Relaxed structures from a DFT study of interstitial Au in MgO (Fm-3m)

They can include metastable forms and reference structures, such as a clean host or a free molecule. Learned potentials proposed many of the starting structures, and made any amorphous part.

A periodic cell (AuMg39O39, net moment 1 μB), relaxed in HSE06:
79
Lattice="-6.306 4.204 6.306 -6.306 -6.306 4.204 6.306 4.204 6.306" pbc="T T T"
Mg -1.818 -0.27 1.83
O -2.083 -2.172 2.091
O 0.08 -0.029 2.08
Au -3.162 1.049 3.161
Mg -4.206 -4.207 4.203
O -4.228 -2.171 4.233
Mg -2.092 -2.138 4.221
Mg 0.053 -0.007 4.218
O 0.08 2.129 4.22
Mg 2.118 2.088 4.208
O -1.855 -0.229 4.433
O -4.453 2.339 4.429
Mg -4.495 -0.276 4.474
Mg -1.815 2.373 4.471
Mg -6.256 -4.2 6.286
O -4.198 -4.209 6.321
O -6.25 -2.049 6.303
Mg -2.094 0.005 6.345
O 0.041 0.023 6.347
Mg -4.215 2.121 6.337
O 2.126 2.051 6.267
Mg -4.185 -2.155 6.364
O -2.127 -2.139 6.351
Mg -6.367 0.018 6.357
O -4.226 -0.01 6.373
O -6.364 2.099 6.358
O -2.08 2.132 6.37
Mg 0.07 2.1 6.377
O 1.858 3.969 8.178
O -4.192 -2.107 8.418
Mg -2.102 -2.105 8.402
O -8.388 -2.034 8.414
Mg -6.248 -2.05 8.386
Mg -8.423 -0.001 8.405
O -6.307 -0.001 8.405
Mg -4.19 -0.001 8.405
O -2.116 -0.001 8.405
Mg -0.001 -0.001 8.405
Mg -6.249 2.049 8.424
O -4.191 2.104 8.392
Mg -2.102 2.103 8.407
O -0.043 2.057 8.43
Mg 2.093 2.057 8.411
Mg -4.188 4.215 8.399
O -2.109 4.22 8.408
Mg -0.052 4.186 8.4
O -2.081 -2.135 10.44
O -4.225 0.007 10.438
Mg -4.186 2.15 10.447
O -10.487 -2.053 10.544
O -6.364 -2.103 10.452
Mg -4.215 -2.124 10.472
O -8.422 0.012 10.511
Mg -6.365 -0.021 10.455
Mg -2.094 -0.008 10.464
O 0.04 -0.026 10.464
O -6.248 2.045 10.507
Mg -0.073 2.025 10.507
O -2.127 2.135 10.459
O -4.197 4.205 10.49
Mg -2.119 4.196 10.495
O -0.082 4.183 10.536
O -2.11 6.287 10.504
Mg -0.054 6.322 10.512
Mg -8.428 -2.044 10.557
Mg -4.489 0.268 12.339
O -1.861 0.221 12.379
Mg -8.425 0.005 12.621
O -6.387 0.018 12.581
Mg -2.093 2.134 12.589
Mg -6.377 2.174 12.609
O -4.227 2.167 12.577
Mg -4.205 4.205 12.608
O -2.116 4.189 12.606
Mg -2.121 6.246 12.56
O -6.35 2.146 14.687
Mg -4.214 2.146 14.705
O -4.192 4.203 14.711
Mg -6.237 2.1 16.74

A periodic cell (AuMg39O39, charge -1), relaxed in HSE06:
79
Lattice="-6.306 4.204 6.306 -6.306 -6.306 4.204 6.306 4.204 6.306" pbc="T T T"
O -2.079 -2.071 2.079
O -0.041 -0.019 2.113
Mg -2.081 0.066 2.091
Mg -2.03 -2.053 3.99
Mg -4.216 -4.191 4.113
O -2.072 0.177 4.107
Mg -6.252 -6.245 4.207
O -4.185 -2.084 4.159
Mg -4.139 0.018 4.232
Mg 0.017 0.04 4.216
O -4.144 2.159 4.187
Mg -2.061 2.214 4.15
O 0.02 2.181 4.201
Mg 2.059 2.111 4.265
O -4.544 -4.4 5.966
Mg -2.024 0.402 6.234
Mg -6.392 -4.228 6.26
Mg -4.426 -2.296 6.254
O -6.335 -2.061 6.302
Au -1.987 -1.856 6.327
Mg -6.248 0.063 6.304
O -4.169 0.099 6.293
O 0.171 0.201 6.291
Mg -4.173 2.183 6.3
Mg 0.083 2.229 6.315
O 2.173 2.191 6.328
O -2.048 2.275 6.288
O -6.19 2.165 6.376
O -3.146 -3.265 7.296
Mg -0.029 0.013 8.349
O -8.36 -2.048 8.409
Mg -8.362 0.016 8.406
O -6.299 0.087 8.408
Mg -4.151 0.053 8.382
O -2.089 0.133 8.387
Mg -6.212 2.146 8.395
Mg 2.108 2.138 8.395
O -4.128 2.173 8.394
Mg -2.058 2.191 8.425
O 0.033 2.169 8.391
Mg -4.225 4.241 8.384
O -2.069 4.223 8.434
Mg 0.061 4.242 8.448
O 2.142 4.246 8.425
Mg -6.288 -2.009 8.458
Mg -2.209 -2.306 8.698
O -4.359 -1.858 8.682
O -10.456 -2.095 10.444
O -0.07 0.051 10.397
O -6.158 2.152 10.436
Mg -8.38 -2.035 10.502
O -8.363 0.03 10.486
Mg -6.24 0.072 10.507
Mg -2.091 0.071 10.467
Mg 0.017 2.126 10.464
Mg -4.111 2.175 10.468
O -2.056 2.181 10.509
O 0.102 4.191 10.515
O -4.151 4.27 10.51
Mg 0.104 6.35 10.54
O -6.315 -2.022 10.586
Mg -4.214 -2.001 10.594
O -2.068 -2.043 10.594
O -4.15 0.114 10.57
Mg -2.023 4.247 10.572
O -1.773 6.145 10.84
Mg -8.318 -0.161 12.583
O -6.221 0.032 12.618
Mg -4.137 0.036 12.621
O -2.084 0.077 12.583
Mg -5.985 2.177 12.561
O -4.078 2.173 12.615
Mg -2.05 2.161 12.607
Mg -4.113 4.306 12.62
O -2.051 4.201 12.679
Mg -2.001 6.294 12.716
O -6.22 2.14 14.717
Mg -4.145 2.152 14.721
O -4.159 4.249 14.695

A periodic cell (AuMg39O39, charge +3), relaxed in DD-RSH-CAM:
79
Lattice="-6.306 4.204 6.306 -6.306 -6.306 4.204 6.306 4.204 6.306" pbc="T T T"
Mg -2.017 -0.138 2.04
O -2.099 -2.136 2.083
O 0.031 -0.008 2.08
Mg -4.206 -4.251 4.188
O -4.235 -2.279 4.194
Mg -2.061 -2.218 4.197
O -1.806 -0.282 4.192
Mg 0.133 -0.037 4.189
Au -3.159 1.048 4.193
O 0.198 2.13 4.181
Mg 2.167 2.104 4.199
Mg -1.537 2.647 4.408
O -4.033 0.176 5.796
Mg -6.182 -4.261 6.324
O -4.171 -4.228 6.29
Mg -4.149 -2.207 6.253
O -6.308 -2.104 6.29
O -2.102 -2.112 6.288
Mg -1.959 -0.066 6.337
O 0.044 0.013 6.304
Mg -6.427 0.056 6.255
O -6.34 2.109 6.298
O 2.123 2.107 6.298
Mg -4.293 2.239 6.337
O -2.005 2.185 6.269
Mg 2.104 4.186 6.322
O 4.177 4.218 6.327
Mg 0.103 2.091 6.366
O -8.586 -4.39 6.793
O -4.149 -2.006 8.328
Mg -6.114 -1.922 8.348
O -6.212 0.047 8.322
Mg 2.122 2.002 8.342
Mg -0.106 4.213 8.313
Mg -2.11 -2.097 8.373
O -8.379 -1.927 8.386
Mg -8.407 0.046 8.392
O -2.125 0.026 8.351
Mg -0.001 -0.007 8.395
Mg -6.284 2.097 8.401
O -4.179 2.085 8.355
Mg -2.105 2.118 8.358
O 2.004 4.117 8.41
Mg -4.186 4.204 8.396
O -2.125 4.197 8.384
Mg -4.166 0.053 8.498
O -0.011 2.094 8.451
Mg 1.532 3.655 10.266
O -6.296 -2.095 10.436
Mg -2.142 -0.055 10.385
O -10.515 -2.069 10.498
Mg -0.025 -2.099 10.486
Mg -8.428 -2.007 10.542
O -8.384 -0.005 10.492
Mg -6.306 0.004 10.49
O -4.181 -0.029 10.535
Mg -0.196 1.917 10.54
O -6.245 2.048 10.49
Mg -4.198 2.094 10.513
O -4.177 4.179 10.488
Mg -2.169 4.2 10.483
O -0.201 4.174 10.501
O -2.131 6.329 10.501
Mg -0.136 6.34 10.494
O 1.802 6.583 10.496
O -0.096 -0.051 10.563
O -2.16 2.003 10.558
Mg -8.411 -0.001 12.602
O -6.35 -0.016 12.582
Mg -4.346 0.061 12.551
Mg -6.306 2.1 12.596
O -4.205 2.109 12.599
Mg -2.158 2.207 12.632
Mg -4.203 4.202 12.589
O -2.136 4.225 12.597
Mg -2.121 6.303 12.593
O -6.37 2.153 14.703
Mg -4.248 2.214 14.689
O -4.229 4.204 14.7

A periodic cell (AuMg39O39, charge +2, net moment 1 μB), relaxed in DD-RSH-CAM:
79
Lattice="-6.306 4.204 6.306 -6.306 -6.306 4.204 6.306 4.204 6.306" pbc="T T T"
Mg -1.997 -0.13 2.025
O -2.098 -2.139 2.079
O 0.041 -0.014 2.07
Au -3.125 1.079 4.085
Mg -4.218 -4.245 4.193
O -4.239 -2.268 4.192
Mg -2.057 -2.214 4.193
Mg -4.728 -0.506 4.16
O -1.785 -0.292 4.167
Mg 0.134 -0.04 4.188
O 0.188 2.129 4.191
Mg 2.16 2.106 4.195
Mg -1.547 2.636 4.4
O -4.193 0.02 6.094
Mg -6.238 -4.244 6.303
O -4.185 -4.22 6.291
Mg -4.163 -2.175 6.29
O -6.304 -2.101 6.287
O -2.102 -2.116 6.289
Mg -2.012 -0.057 6.315
Mg -6.39 0.04 6.293
O 0.032 0.011 6.301
O -6.342 2.108 6.296
O 2.122 2.103 6.309
Mg -4.281 2.191 6.312
O -2.03 2.167 6.272
Mg 2.105 4.19 6.312
O 4.181 4.203 6.321
Mg 0.098 2.083 6.367
O -8.416 -4.225 6.467
Mg -2.11 -2.088 8.388
O -4.153 -2.043 8.365
O -8.376 -1.937 8.396
Mg -6.12 -1.928 8.361
Mg -8.409 0.038 8.389
O -6.243 0.041 8.359
Mg -4.164 0.043 8.398
O -2.12 0.02 8.362
Mg -0.018 -0.006 8.394
Mg 2.11 2.034 8.377
Mg -6.281 2.095 8.4
O -4.185 2.095 8.355
Mg -2.112 2.11 8.371
O -0.02 2.088 8.432
O 2.015 4.128 8.445
Mg -4.192 4.206 8.389
O -2.122 4.201 8.387
Mg -0.076 4.205 8.357
O -10.512 -2.077 10.495
O -6.302 -2.108 10.451
Mg -0.014 -2.103 10.478
O -8.394 -0.004 10.495
Mg -6.303 -0.001 10.484
O -4.197 -0.028 10.517
Mg -2.148 -0.049 10.462
O -0.07 -0.046 10.529
Mg -0.181 1.928 10.509
O -6.238 2.043 10.49
O -2.154 2.033 10.522
Mg -4.196 2.089 10.492
O -4.176 4.187 10.489
Mg -2.161 4.19 10.491
O -0.186 4.17 10.497
O -2.131 6.321 10.499
Mg -0.132 6.343 10.49
O 1.791 6.604 10.476
Mg -8.429 -2.012 10.552
Mg -4.341 0.082 12.533
Mg -8.416 0.002 12.6
O -6.353 -0.012 12.577
Mg -6.314 2.108 12.594
O -4.209 2.12 12.588
Mg -2.14 2.157 12.612
Mg -4.198 4.2 12.596
O -2.126 4.213 12.598
Mg -2.118 6.293 12.594
O -6.376 2.158 14.699
Mg -4.25 2.215 14.688
O -4.227 4.21 14.7

A periodic cell (AuMg39O39, charge +1), relaxed in DD-RSH-CAM:
79
Lattice="-6.306 4.204 6.306 -6.306 -6.306 4.204 6.306 4.204 6.306" pbc="T T T"
O -2.109 -2.123 2.073
Mg -2.056 -0.044 2.073
O 0.034 0 2.063
Mg -4.19 -4.235 4.17
O -4.235 -2.237 4.174
Mg -2.067 -2.207 4.193
O -1.782 -0.302 4.193
Mg 0.122 -0.031 4.187
O 0.149 2.128 4.159
Mg 2.143 2.117 4.181
Au -3.139 1.062 4.425
Mg -6.199 -4.244 6.199
O -4.178 -4.203 6.273
O -6.329 -2.123 6.292
Mg -4.187 -2.112 6.293
O -2.101 -2.124 6.302
O -4.273 -0.057 6.34
Mg -6.328 0.022 6.294
O 0.035 0.008 6.306
O -6.342 2.112 6.307
Mg 0.02 2.103 6.288
O 2.11 2.092 6.274
Mg 2.11 4.193 6.29
O 4.193 4.196 6.309
Mg -2.001 -0.084 6.393
Mg -4.303 2.193 6.391
O -2.029 2.164 6.351
Mg -7.906 -3.714 8.079
Mg 2.116 2.018 8.305
O 2.035 4.14 8.349
Mg -0.093 4.217 8.291
O -4.167 -2.081 8.396
Mg -2.111 -2.098 8.403
O -8.383 -1.965 8.358
Mg -6.151 -1.949 8.397
Mg -8.389 0.029 8.374
O -6.287 0.034 8.391
Mg -4.18 0.029 8.392
O -2.099 0.011 8.399
Mg 0.002 0.001 8.393
Mg -6.31 2.105 8.413
O -4.202 2.116 8.39
Mg -2.105 2.116 8.381
O 0.013 2.109 8.421
Mg -4.186 4.217 8.387
O -2.12 4.22 8.373
Mg 1.616 3.73 10.226
O -6.3 -2.091 10.449
O -10.514 -2.076 10.497
Mg -8.417 -2.088 10.477
Mg -0.021 -2.102 10.468
O -8.398 -0.015 10.482
Mg -6.29 0.004 10.488
O -4.195 -0.018 10.503
Mg -2.129 -0.032 10.484
O -0.011 -0.03 10.475
O -6.242 2.045 10.493
Mg -0.145 1.96 10.498
Mg -4.202 2.081 10.477
O -2.136 2.089 10.468
O -4.177 4.2 10.481
Mg -2.14 4.214 10.465
O -0.146 4.174 10.48
O -2.125 6.316 10.488
Mg -0.118 6.337 10.485
O 1.787 6.605 10.498
O -2.038 0.054 12.536
Mg -2.14 2.2 12.504
Mg -8.416 0.004 12.582
O -6.332 -0.015 12.574
Mg -4.248 0.031 12.579
Mg -6.297 2.091 12.589
O -4.197 2.12 12.572
Mg -4.201 4.207 12.575
O -2.112 4.225 12.573
Mg -2.107 6.305 12.592
O -6.372 2.158 14.687
Mg -4.24 2.203 14.682
O -4.204 4.206 14.678

A periodic cell (AuMg39O39, net moment 1 μB), relaxed in DD-RSH-CAM:
79
Lattice="-6.306 4.204 6.306 -6.306 -6.306 4.204 6.306 4.204 6.306" pbc="T T T"
Mg -1.813 -0.277 1.825
O -2.08 -2.17 2.087
O 0.075 -0.032 2.078
Au -3.162 1.049 3.16
Mg -4.206 -4.202 4.203
O -4.23 -2.166 4.236
Mg -2.089 -2.135 4.225
Mg 0.048 -0.011 4.222
O 0.075 2.132 4.222
Mg 2.114 2.085 4.208
O -1.851 -0.235 4.44
O -4.457 2.345 4.435
Mg -4.5 -0.281 4.481
Mg -1.81 2.379 4.476
Mg -6.26 -4.197 6.282
O -4.2 -4.207 6.323
O -6.247 -2.046 6.305
Mg -2.091 0.001 6.343
O 2.125 2.045 6.263
Mg -4.218 2.125 6.334
Mg 2.088 4.178 6.271
Mg -4.185 -2.159 6.37
O -2.126 -2.143 6.358
Mg -6.37 0.016 6.361
O -4.228 -0.014 6.37
O 0.045 0.019 6.351
O -6.367 2.098 6.36
O -2.078 2.135 6.365
Mg 0.073 2.097 6.378
O 1.854 3.962 8.172
O -4.193 -2.108 8.422
Mg -2.102 -2.105 8.407
O -8.386 -2.036 8.417
Mg -6.245 -2.046 8.388
Mg -8.426 -0.002 8.405
O -6.307 -0.001 8.405
Mg -4.188 -0.001 8.405
O -2.117 -0.001 8.405
Mg -0.001 -0.001 8.405
Mg -6.247 2.045 8.422
O -4.193 2.105 8.389
Mg -2.102 2.103 8.402
O -0.046 2.053 8.426
Mg 2.09 2.059 8.407
Mg -4.191 4.218 8.398
O -2.107 4.222 8.406
Mg -0.047 4.182 8.396
O -6.367 -2.101 10.45
O -2.079 -2.137 10.445
O -4.227 0.01 10.441
Mg -4.185 2.154 10.442
O -10.488 -2.047 10.548
O -8.421 0.015 10.512
Mg -6.368 -0.019 10.451
Mg -2.092 -0.004 10.466
O 0.043 -0.022 10.46
O -6.245 2.042 10.505
Mg -0.076 2.024 10.503
O -2.126 2.139 10.453
O -4.199 4.204 10.488
Mg -2.116 4.195 10.492
O -0.077 4.18 10.539
O -2.108 6.285 10.506
Mg -0.049 6.326 10.516
Mg -8.429 -2.038 10.561
Mg -4.495 0.273 12.332
O -1.857 0.227 12.372
Mg -8.422 0.006 12.625
O -6.382 0.02 12.578
Mg -2.09 2.131 12.586
Mg -6.38 2.175 12.613
O -4.229 2.162 12.575
Mg -4.205 4.2 12.607
O -2.115 4.186 12.605
Mg -2.122 6.24 12.557
Mg -4.217 2.144 14.709
O -6.354 2.15 14.691
O -4.191 4.203 14.711
Mg -6.235 2.103 16.739

A periodic cell (AuMg39O39, charge -1), relaxed in DD-RSH-CAM:
79
Lattice="-6.306 4.204 6.306 -6.306 -6.306 4.204 6.306 4.204 6.306" pbc="T T T"
O -2.08 -2.077 2.087
O -0.053 -0.019 2.111
Mg -2.089 0.058 2.091
Mg -2.028 -2.067 3.996
Mg -4.229 -4.209 4.087
O -2.07 0.19 4.107
Mg -2.061 2.224 4.144
Mg -6.259 -6.246 4.2
O -4.19 -2.097 4.16
Mg -4.132 0.018 4.244
Mg 0.011 0.046 4.213
O -4.138 2.174 4.182
O 0.02 2.185 4.203
Mg 2.038 2.094 4.294
O -4.598 -4.404 5.922
Mg -6.425 -4.25 6.243
Mg -4.44 -2.442 6.237
Mg -2.027 0.443 6.232
O -6.321 -2.063 6.298
Mg -6.222 0.06 6.306
O -4.156 0.165 6.291
O 0.157 0.202 6.29
Mg -4.172 2.203 6.31
Mg 0.082 2.231 6.325
O 2.172 2.184 6.336
O -2.041 2.303 6.284
Au -2.062 -1.816 6.37
O -6.18 2.173 6.398
O -3.141 -3.366 7.3
Mg -0.049 0.018 8.347
O -8.356 -2.043 8.404
Mg -8.352 0.01 8.405
Mg -4.132 0.047 8.366
O -6.285 0.083 8.408
O -2.091 0.188 8.378
Mg -6.203 2.15 8.405
Mg 2.108 2.138 8.4
O -4.133 2.201 8.41
Mg -2.066 2.219 8.43
O 0.035 2.186 8.392
O -2.059 4.244 8.431
Mg 0.077 4.244 8.446
O 2.147 4.249 8.42
Mg -4.231 4.263 8.381
Mg -6.273 -2.008 8.453
Mg -2.214 -2.415 8.709
O -4.336 -1.874 8.677
O -10.452 -2.09 10.434
Mg -2.097 0.078 10.447
O -0.092 0.053 10.379
Mg -8.369 -2.027 10.494
O -8.348 0.03 10.481
Mg -6.218 0.069 10.496
Mg 0.011 2.133 10.461
O -6.176 2.154 10.451
Mg -4.119 2.181 10.474
O -2.062 2.2 10.512
O 0.114 4.194 10.515
O -4.155 4.276 10.514
O -6.299 -2.019 10.579
Mg -4.207 -1.998 10.59
O -2.072 -2.05 10.587
O -4.144 0.115 10.566
Mg -2.018 4.262 10.581
Mg 0.127 6.345 10.554
O -1.733 6.14 10.884
Mg -8.263 -0.151 12.552
O -6.215 0.032 12.615
Mg -4.136 0.043 12.618
O -2.093 0.081 12.578
Mg -6.015 2.171 12.572
O -4.094 2.178 12.613
Mg -2.047 2.167 12.604
Mg -4.126 4.298 12.628
O -2.051 4.197 12.688
Mg -1.985 6.27 12.74
O -6.221 2.138 14.714
Mg -4.149 2.153 14.712
O -4.157 4.248 14.692

A periodic cell (AuMg39O39, charge +1), relaxed in HSE06:
79
Lattice="-6.306 4.204 6.306 -6.306 -6.306 4.204 6.306 4.204 6.306" pbc="T T T"
Mg -2.008 -0.083 2.019
O -2.099 -2.124 2.117
O 0.036 -0.007 2.102
Au -3.168 1.039 3.978
Mg -4.222 -4.241 4.237
Mg -2.072 -2.207 4.236
O -1.787 -0.299 4.215
Mg 0.121 -0.025 4.228
O 0.153 2.129 4.233
Mg 2.146 2.093 4.248
O -4.225 -2.247 4.252
Mg -4.702 -0.488 4.527
Mg -1.619 2.573 4.484
Mg -6.283 -4.225 6.319
O -4.195 -4.228 6.344
O -6.284 -2.081 6.319
O -2.109 -2.119 6.343
Mg -2.067 -0.023 6.334
O 0.024 0.016 6.341
O -6.337 2.1 6.343
Mg -4.241 2.134 6.33
O 2.121 2.088 6.342
Mg -6.3 4.196 6.302
O -4.196 4.218 6.332
O -0.014 4.194 6.293
Mg 2.104 4.19 6.331
O 4.202 4.191 6.321
Mg -4.167 -2.197 6.411
O -4.266 -0.054 6.389
Mg -6.409 0.039 6.411
Mg 0.09 2.089 6.42
O -2.037 2.163 6.372
Mg -2.102 -2.08 8.438
O -8.381 -1.96 8.436
Mg -6.166 -1.964 8.418
Mg -8.422 0.038 8.441
O -6.297 0.034 8.446
Mg -4.179 0.03 8.438
O -2.11 0.019 8.416
Mg -0.016 -0.002 8.429
Mg -6.287 2.106 8.449
O -4.194 2.109 8.407
Mg -2.11 2.112 8.429
Mg 2.111 2.09 8.443
O 2.03 4.144 8.367
Mg -4.198 4.202 8.427
O -2.11 4.212 8.442
Mg -0.022 4.204 8.428
O -4.168 -2.09 8.451
O -0.005 2.094 8.471
O -8.409 -0.006 10.545
Mg -6.309 -0.004 10.527
O -4.206 -0.013 10.518
Mg -2.124 -0.029 10.524
O -0.018 -0.039 10.528
Mg -0.149 1.952 10.524
O -6.246 2.05 10.538
Mg -4.197 2.096 10.516
O -2.141 2.081 10.524
O -4.18 4.194 10.532
Mg -2.148 4.189 10.534
O -2.13 6.311 10.539
Mg -0.125 6.331 10.527
O 1.783 6.609 10.519
Mg -8.422 -2.025 10.611
O -0.156 4.181 10.553
Mg -4.299 0.08 12.528
Mg -8.412 -0.004 12.648
O -6.342 -0.009 12.614
O -2.034 0.058 12.582
Mg -6.315 2.113 12.635
O -4.205 2.126 12.617
Mg -2.118 2.115 12.627
Mg -4.198 4.203 12.642
O -2.128 4.205 12.645
Mg -2.118 6.295 12.634
O -6.364 2.154 14.73
Mg -4.233 2.212 14.724
O -4.214 4.223 14.742

A periodic cell (AuMg39O39, charge +3), relaxed in r2SCAN:
79
Lattice="-6.306 4.204 6.306 -6.306 -6.306 4.204 6.306 4.204 6.306" pbc="T T T"
Mg -2.024 -0.132 2.036
O -2.101 -2.132 2.084
O 0.029 -0.007 2.079
Mg -4.21 -4.256 4.192
O -4.228 -2.28 4.191
Mg -2.07 -2.23 4.198
O -1.783 -0.302 4.191
Mg 0.145 -0.028 4.191
Au -3.161 1.045 4.188
O 0.2 2.123 4.188
Mg 2.172 2.108 4.193
Mg -1.544 2.64 4.415
O -4.065 0.144 5.854
Mg -6.201 -4.257 6.322
O -4.174 -4.227 6.29
Mg -4.154 -2.193 6.258
O -6.307 -2.104 6.291
O -2.102 -2.112 6.291
Mg -1.963 -0.061 6.34
O 0.046 0.016 6.306
Mg -6.413 0.051 6.258
O -6.338 2.108 6.297
O 2.127 2.11 6.294
Mg -4.285 2.231 6.34
O -2.022 2.168 6.284
Mg 2.107 4.189 6.304
Mg 0.103 2.089 6.366
O -8.55 -4.355 6.734
O -4.149 -2.012 8.334
O -6.219 0.049 8.327
Mg 2.124 2.01 8.342
Mg -0.105 4.215 8.315
Mg -2.105 -2.096 8.379
O -8.387 -1.925 8.389
Mg -6.126 -1.931 8.352
O -2.12 0.024 8.359
Mg -0.001 -0.004 8.401
Mg -8.404 0.05 8.388
Mg -6.289 2.103 8.402
O -4.184 2.088 8.364
Mg -2.108 2.114 8.378
O 2.019 4.133 8.396
Mg -4.191 4.204 8.396
O -2.129 4.193 8.387
Mg -4.165 0.051 8.477
O -0.006 2.102 8.452
Mg 1.542 3.666 10.264
O -6.301 -2.104 10.435
Mg -2.144 -0.054 10.409
O -10.513 -2.073 10.496
O -2.123 -2.091 10.521
Mg -0.018 -2.105 10.484
Mg -8.432 -2.013 10.543
O -8.388 -0.011 10.491
Mg -6.306 0.001 10.484
O -4.188 -0.026 10.529
Mg -0.182 1.928 10.536
O -6.252 2.054 10.491
Mg -4.203 2.093 10.507
O -4.175 4.182 10.488
Mg -2.174 4.196 10.488
O -0.203 4.18 10.495
O -2.132 6.326 10.5
Mg -0.146 6.331 10.491
O 1.783 6.603 10.494
O -0.089 -0.051 10.559
O -2.159 2.009 10.553
Mg -4.343 0.056 12.549
Mg -8.414 -0.002 12.602
O -6.353 -0.018 12.58
Mg -6.306 2.1 12.596
O -4.205 2.108 12.595
Mg -2.154 2.191 12.628
Mg -4.2 4.203 12.59
O -2.134 4.224 12.596
Mg -2.117 6.303 12.592
O -6.361 2.147 14.701
Mg -4.239 2.226 14.688
O -4.227 4.212 14.701

A periodic cell (AuMg39O39, charge +2, net moment 1 μB), relaxed in DD-RSH-CAM:
79
Lattice="-6.306 4.204 6.306 -6.306 -6.306 4.204 6.306 4.204 6.306" pbc="T T T"
O -2.101 -2.125 2.118
Mg -2.028 -0.086 2.096
O 0.034 -0.006 2.114
Mg -4.205 -4.248 4.222
O -4.23 -2.276 4.221
Mg -2.055 -2.216 4.23
O -1.791 -0.296 4.238
Mg 0.134 -0.037 4.225
O 0.19 2.132 4.221
Mg 2.162 2.115 4.226
Au -3.181 1.02 4.318
Mg -1.572 2.614 4.259
O -4.195 0.02 6.141
Mg -6.223 -4.242 6.326
O -4.178 -4.212 6.321
Mg -4.168 -2.155 6.308
O -6.307 -2.102 6.321
O -2.097 -2.12 6.33
Mg -6.374 0.038 6.305
O 0.042 0.014 6.341
O -6.343 2.115 6.337
O 2.124 2.107 6.331
O -2.011 2.178 6.269
Mg 2.109 4.197 6.346
Mg -1.972 -0.08 6.386
Mg 0.079 2.105 6.36
Mg -4.303 2.225 6.381
O 4.181 4.212 6.359
O -8.419 -4.225 6.521
Mg -0.099 4.219 8.343
Mg -2.107 -2.086 8.427
O -4.151 -2.034 8.399
O -8.376 -1.931 8.42
Mg -6.128 -1.934 8.404
Mg -8.395 0.043 8.42
O -6.239 0.044 8.387
Mg -4.162 0.049 8.45
O -2.113 0.03 8.404
Mg -0.007 -0.002 8.436
Mg 2.121 2.014 8.371
Mg -6.291 2.101 8.439
O -4.18 2.103 8.394
Mg -2.105 2.118 8.397
O 2.027 4.139 8.442
Mg -4.189 4.217 8.424
O -2.124 4.203 8.405
O -0.007 2.103 8.466
Mg 1.543 3.66 10.309
O -10.518 -2.071 10.531
O -6.287 -2.083 10.484
Mg -0.029 -2.093 10.518
Mg -8.418 -2.034 10.542
O -8.387 -0.007 10.525
Mg -6.288 0.009 10.523
Mg -2.141 -0.043 10.518
O -6.237 2.05 10.525
Mg -4.196 2.088 10.53
O -4.173 4.189 10.519
Mg -2.159 4.202 10.518
O -0.19 4.181 10.521
O -2.129 6.326 10.533
Mg -0.133 6.345 10.525
O 1.788 6.596 10.545
O -4.184 -0.019 10.551
O -0.064 -0.039 10.564
Mg -0.181 1.932 10.557
O -2.152 2.043 10.551
Mg -8.412 0.003 12.629
O -6.335 -0.013 12.617
Mg -4.29 0.057 12.599
Mg -6.297 2.096 12.63
O -4.201 2.116 12.629
Mg -2.138 2.173 12.63
Mg -4.198 4.203 12.622
O -2.122 4.221 12.627
Mg -2.111 6.305 12.633
O -6.371 2.158 14.734
Mg -4.248 2.214 14.725
O -4.219 4.209 14.728

A periodic cell (AuMg39O39, charge +2, atomic moments summing to 0.9 μB), relaxed in r2SCAN:
79
Lattice="-6.306 4.204 6.306 -6.306 -6.306 4.204 6.306 4.204 6.306" pbc="T T T"
O -2.104 -2.115 2.125
Mg -2.032 -0.066 2.098
O 0.035 -0.003 2.111
Mg -4.733 -0.51 4.09
Mg -1.573 2.614 4.118
Mg -4.202 -4.252 4.22
O -4.232 -2.271 4.225
Mg -2.069 -2.225 4.234
O -1.776 -0.306 4.24
Mg 0.142 -0.027 4.228
O 0.192 2.124 4.215
Mg 2.167 2.116 4.224
Au -3.156 1.051 4.351
O -4.245 -0.026 6.242
Mg -6.213 -4.243 6.288
O -4.176 -4.215 6.319
Mg -4.174 -2.153 6.329
O -6.315 -2.11 6.329
O -2.098 -2.125 6.335
Mg -6.372 0.033 6.329
O 0.042 0.015 6.341
O -6.348 2.111 6.34
O -2.044 2.148 6.255
Mg 0.069 2.099 6.342
O 2.121 2.114 6.337
Mg 2.116 4.2 6.331
Mg 6.285 4.204 6.308
Mg -1.987 -0.09 6.395
Mg -4.313 2.205 6.391
O 4.188 4.206 6.353
O -4.153 -2.052 8.415
Mg -2.104 -2.09 8.435
O -8.384 -1.929 8.413
Mg -6.135 -1.935 8.422
O -6.261 0.046 8.409
Mg -4.17 0.04 8.433
O -2.107 0.027 8.413
Mg -0.002 0.003 8.432
Mg -8.396 0.051 8.42
Mg 2.12 2.028 8.386
Mg -6.302 2.108 8.447
O -4.19 2.105 8.405
Mg -2.113 2.111 8.418
Mg -4.189 4.212 8.423
O -2.123 4.194 8.398
Mg -0.091 4.217 8.363
O -0.006 2.114 8.452
O 2.056 4.164 8.477
O -10.513 -2.078 10.529
O -6.292 -2.101 10.495
Mg -8.42 -2.05 10.526
O -8.391 -0.017 10.524
Mg -6.292 0.003 10.527
O -4.194 -0.023 10.549
Mg -2.135 -0.036 10.528
O -0.04 -0.04 10.539
Mg -0.168 1.942 10.544
O -6.248 2.054 10.531
Mg -4.203 2.086 10.523
O -2.151 2.061 10.531
O -4.173 4.195 10.523
Mg -2.164 4.202 10.516
O -0.19 4.18 10.525
O -2.129 6.319 10.53
Mg -0.139 6.334 10.525
O 1.78 6.609 10.541
Mg -8.413 -0.002 12.625
O -6.335 -0.017 12.619
Mg -4.275 0.054 12.605
Mg -6.297 2.094 12.631
O -4.202 2.118 12.623
Mg -2.141 2.184 12.595
Mg -4.197 4.209 12.627
O -2.123 4.226 12.626
Mg -2.113 6.307 12.637
O -2.069 0.021 12.704
O -6.363 2.152 14.729
Mg -4.237 2.222 14.723
O -4.214 4.217 14.729
